Relaxed structures: CeCuOTe

In CeCuOTe, every Te atom was replaced by S or Se. Each began in the structure of CeCuOTe, and the atoms and the lattice relaxed within its symmetry.

CeCuOTe (P4/nmm), spin-polarized, relaxed in mBEEF (VASP):
{"group": "P4/nmm", "origin": 2, "cell": {"a": 4.119, "c": 9.379}, "sites": [["Ce", "2c", 0.25, 0.25, 0.6244], ["Cu", "2a", 0.25, 0.75, 0], ["O", "2b", 0.25, 0.75, 0.5], ["Te", "2c", 0.25, 0.25, 0.1727]]}

CeCuOTe (P4/nmm), spin-polarized, relaxed in HSE06 (our DFT code):
{"group": "P4/nmm", "origin": 2, "cell": {"a": 4.135, "c": 9.434}, "sites": [["Ce", "2c", 0.25, 0.25, 0.6228], ["Cu", "2a", 0.25, 0.75, 0], ["O", "2b", 0.25, 0.75, 0.5], ["Te", "2c", 0.25, 0.25, 0.178]]}

CeCuOS (P4/nmm), spin-polarized, relaxed in BEEF-vdW (VASP):
{"group": "P4/nmm", "origin": 2, "cell": {"a": 3.95, "c": 8.558}, "sites": [["Ce", "2c", 0.25, 0.25, 0.6481], ["Cu", "2a", 0.25, 0.75, 0], ["O", "2b", 0.25, 0.75, 0.5], ["S", "2c", 0.25, 0.25, 0.167]]}

CeCuOS (P4/nmm), spin-polarized, relaxed in HSE06 (our DFT code):
{"group": "P4/nmm", "origin": 2, "cell": {"a": 3.949, "c": 8.526}, "sites": [["Ce", "2c", 0.25, 0.25, 0.6449], ["Cu", "2a", 0.25, 0.75, 0], ["O", "2b", 0.25, 0.75, 0.5], ["S", "2c", 0.25, 0.25, 0.1643]]}

CeCuOSe (P4/nmm), spin-polarized, relaxed in LDA (VASP):
{"group": "P4/nmm", "origin": 2, "cell": {"a": 3.886, "c": 8.528}, "sites": [["Ce", "2c", 0.25, 0.25, 0.645], ["Cu", "2a", 0.25, 0.75, 0], ["O", "2b", 0.25, 0.75, 0.5], ["Se", "2c", 0.25, 0.25, 0.1759]]}

CeCuOSe (P4/nmm), spin-polarized, relaxed in BEEF-vdW (VASP):
{"group": "P4/nmm", "origin": 2, "cell": {"a": 4.031, "c": 8.907}, "sites": [["Ce", "2c", 0.25, 0.25, 0.6388], ["Cu", "2a", 0.25, 0.75, 0], ["O", "2b", 0.25, 0.75, 0.5], ["Se", "2c", 0.25, 0.25, 0.1753]]}

CeCuOSe (P4/nmm), spin-polarized, relaxed in r2SCAN (our DFT code):
{"group": "P4/nmm", "origin": 2, "cell": {"a": 4.002, "c": 8.805}, "sites": [["Ce", "2c", 0.25, 0.25, 0.6393], ["Cu", "2a", 0.25, 0.75, 0], ["O", "2b", 0.25, 0.75, 0.5], ["Se", "2c", 0.25, 0.25, 0.1709]]}

CeCuOSe (P4/nmm), spin-polarized, relaxed in HSE06 (our DFT code):
{"group": "P4/nmm", "origin": 2, "cell": {"a": 4.022, "c": 8.842}, "sites": [["Ce", "2c", 0.25, 0.25, 0.6365], ["Cu", "2a", 0.25, 0.75, 0], ["O", "2b", 0.25, 0.75, 0.5], ["Se", "2c", 0.25, 0.25, 0.1721]]}

CeCuOSe (P4/nmm), held on the lattice of CeCuOTe, spin-polarized, relaxed in PBEsol (our DFT code):
{"group": "P4/nmm", "origin": 2, "cell": {"a": 4.033, "c": 9.213}, "sites": [["Ce", "2c", 0.25, 0.25, 0.6331], ["Cu", "2a", 0.25, 0.75, 0], ["O", "2b", 0.25, 0.75, 0.5], ["Se", "2c", 0.25, 0.25, 0.1684]]}

CeCuOSe (P4/nmm), held on the lattice of CeCuOTe, spin-polarized, relaxed in BEEF-vdW (VASP):
{"group": "P4/nmm", "origin": 2, "cell": {"a": 4.145, "c": 9.526}, "sites": [["Ce", "2c", 0.25, 0.25, 0.6284], ["Cu", "2a", 0.25, 0.75, 0], ["O", "2b", 0.25, 0.75, 0.5], ["Se", "2c", 0.25, 0.25, 0.1699]]}

CeCuOSe (P4/nmm), held on the lattice of CeCuOTe, spin-polarized, relaxed in r2SCAN (our DFT code):
{"group": "P4/nmm", "origin": 2, "cell": {"a": 4.12, "c": 9.404}, "sites": [["Ce", "2c", 0.25, 0.25, 0.6295], ["Cu", "2a", 0.25, 0.75, 0], ["O", "2b", 0.25, 0.75, 0.5], ["Se", "2c", 0.25, 0.25, 0.1651]]}

CeCuOSe (P4/nmm), held on the lattice of CeCuOTe, spin-polarized, relaxed in HSE06 (our DFT code):
{"group": "P4/nmm", "origin": 2, "cell": {"a": 4.135, "c": 9.437}, "sites": [["Ce", "2c", 0.25, 0.25, 0.6271], ["Cu", "2a", 0.25, 0.75, 0], ["O", "2b", 0.25, 0.75, 0.5], ["Se", "2c", 0.25, 0.25, 0.168]]}
